Relaxed structures: Tl3TaS4

In Tl3TaS4, one Ta atom in 4 was replaced by Ti, Nb or Mo. All runs used one cell of 32 atoms, in which the atoms and the lattice relaxed.

Tl3TaS4 (I-43m), relaxed in BEEF-vdW (VASP):
{"group": "I-43m", "cell": {"a": 7.935}, "sites": [["S", "8c", 0.1668, 0.1668, 0.1668], ["Ta", "2a", 0, 0, 0], ["Tl", "6b", 0, 0, 0.5]]}

Ti substituting for Ta in Tl3TaS4 (I-43m), 1 in 4, relaxed in r2SCAN (VASP):
{"group": "F-43m", "cell": {"a": 15.371}, "sites": [["S", "16e", 0.0856, 0.0856, 0.0856], ["S", "16e", 0.0858, 0.0858, 0.5858], ["S", "16e", 0.1644, 0.1644, 0.8356], ["S", "16e", 0.1644, 0.1644, 0.3356], ["Ta", "4b", 0, 0, 0.5], ["Ta", "4c", 0.25, 0.25, 0.25], ["Ta", "4d", 0.25, 0.25, 0.75], ["Ti", "4a", 0, 0, 0], ["Tl", "24f", 0, 0, 0.2431], ["Tl", "24g", 0.0009, 0.25, 0.25]]}

Ti substituting for Ta in Tl3TaS4 (I-43m), 1 in 4, relaxed in PBEsol (VASP):
{"group": "F-43m", "cell": {"a": 15.064}, "sites": [["S", "16e", 0.0869, 0.0869, 0.0869], ["S", "16e", 0.0873, 0.0873, 0.5873], ["S", "16e", 0.1628, 0.1628, 0.8372], ["S", "16e", 0.1628, 0.1628, 0.3372], ["Ta", "4b", 0, 0, 0.5], ["Ta", "4c", 0.25, 0.25, 0.25], ["Ta", "4d", 0.25, 0.25, 0.75], ["Ti", "4a", 0, 0, 0], ["Tl", "24f", 0, 0, 0.2437], ["Tl", "24g", 0.001, 0.25, 0.25]]}

Ti substituting for Ta in Tl3TaS4 (I-43m), 1 in 4, relaxed in BEEF-vdW (VASP):
{"group": "F-43m", "cell": {"a": 15.769}, "sites": [["S", "16e", 0.0838, 0.0838, 0.0838], ["S", "16e", 0.084, 0.084, 0.584], ["S", "16e", 0.1661, 0.1661, 0.8339], ["S", "16e", 0.1661, 0.1661, 0.3339], ["Ta", "4b", 0, 0, 0.5], ["Ta", "4c", 0.25, 0.25, 0.25], ["Ta", "4d", 0.25, 0.25, 0.75], ["Ti", "4a", 0, 0, 0], ["Tl", "24f", 0, 0, 0.2427], ["Tl", "24g", 0.001, 0.25, 0.25]]}

Nb substituting for Ta in Tl3TaS4 (I-43m), 1 in 4, relaxed in r2SCAN (VASP):
{"group": "F-43m", "cell": {"a": 15.481}, "sites": [["Nb", "4a", 0, 0, 0], ["S", "16e", 0.085, 0.085, 0.585], ["S", "16e", 0.0851, 0.0851, 0.0851], ["S", "16e", 0.165, 0.165, 0.835], ["S", "16e", 0.165, 0.165, 0.335], ["Ta", "4b", 0, 0, 0.5], ["Ta", "4c", 0.25, 0.25, 0.25], ["Ta", "4d", 0.25, 0.25, 0.75], ["Tl", "24f", 0, 0, 0.2496], ["Tl", "24g", 0.0001, 0.25, 0.25]]}

Nb substituting for Ta in Tl3TaS4 (I-43m), 1 in 4, relaxed in PBEsol (VASP):
{"group": "F-43m", "cell": {"a": 15.183}, "sites": [["Nb", "4a", 0, 0, 0], ["S", "16e", 0.0865, 0.0865, 0.5865], ["S", "16e", 0.0865, 0.0865, 0.0865], ["S", "16e", 0.1635, 0.1635, 0.8365], ["S", "16e", 0.1635, 0.1635, 0.3365], ["Ta", "4b", 0, 0, 0.5], ["Ta", "4c", 0.25, 0.25, 0.25], ["Ta", "4d", 0.25, 0.25, 0.75], ["Tl", "24f", 0, 0, 0.2496], ["Tl", "24g", 0.0001, 0.25, 0.25]]}

Nb substituting for Ta in Tl3TaS4 (I-43m), 1 in 4, relaxed in BEEF-vdW (VASP):
{"group": "F-43m", "cell": {"a": 15.857}, "sites": [["Nb", "4a", 0, 0, 0], ["S", "16e", 0.0835, 0.0835, 0.5835], ["S", "16e", 0.0835, 0.0835, 0.0835], ["S", "16e", 0.1665, 0.1665, 0.8335], ["S", "16e", 0.1665, 0.1665, 0.3335], ["Ta", "4b", 0, 0, 0.5], ["Ta", "4c", 0.25, 0.25, 0.25], ["Ta", "4d", 0.25, 0.25, 0.75], ["Tl", "24f", 0, 0, 0.2496], ["Tl", "24g", 0.0001, 0.25, 0.25]]}

Mo substituting for Ta in Tl3TaS4 (I-43m), 1 in 4, spin-polarized, relaxed in r2SCAN (VASP):
{"group": "F-43m", "cell": {"a": 15.454}, "sites": [["Mo", "4a", 0, 0, 0], ["S", "16e", 0.0837, 0.0837, 0.0837], ["S", "16e", 0.0852, 0.0852, 0.5852], ["S", "16e", 0.1648, 0.1648, 0.8352], ["S", "16e", 0.1649, 0.1649, 0.3351], ["Ta", "4b", 0, 0, 0.5], ["Ta", "4c", 0.25, 0.25, 0.25], ["Ta", "4d", 0.25, 0.25, 0.75], ["Tl", "24f", 0, 0, 0.2489], ["Tl", "24g", 0.0002, 0.25, 0.75]]}

Mo substituting for Ta in Tl3TaS4 (I-43m), 1 in 4, spin-polarized, relaxed in PBEsol (VASP):
{"group": "F-43m", "cell": {"a": 15.153}, "sites": [["Mo", "4a", 0, 0, 0], ["S", "16e", 0.0849, 0.0849, 0.0849], ["S", "16e", 0.0867, 0.0867, 0.5867], ["S", "16e", 0.1633, 0.1633, 0.8367], ["S", "16e", 0.1634, 0.1634, 0.3366], ["Ta", "4b", 0, 0, 0.5], ["Ta", "4c", 0.25, 0.25, 0.25], ["Ta", "4d", 0.25, 0.25, 0.75], ["Tl", "24f", 0, 0, 0.2491], ["Tl", "24g", 0.0002, 0.25, 0.75]]}

Mo substituting for Ta in Tl3TaS4 (I-43m), 1 in 4, spin-polarized, relaxed in BEEF-vdW (VASP):
{"group": "F-43m", "cell": {"a": 15.831}, "sites": [["Mo", "4a", 0, 0, 0], ["S", "16e", 0.0822, 0.0822, 0.0822], ["S", "16e", 0.0837, 0.0837, 0.5837], ["S", "16e", 0.1664, 0.1664, 0.8336], ["S", "16e", 0.1664, 0.1664, 0.3336], ["Ta", "4b", 0, 0, 0.5], ["Ta", "4c", 0.25, 0.25, 0.25], ["Ta", "4d", 0.25, 0.25, 0.75], ["Tl", "24f", 0, 0, 0.2492], ["Tl", "24g", 0.0002, 0.25, 0.75]]}
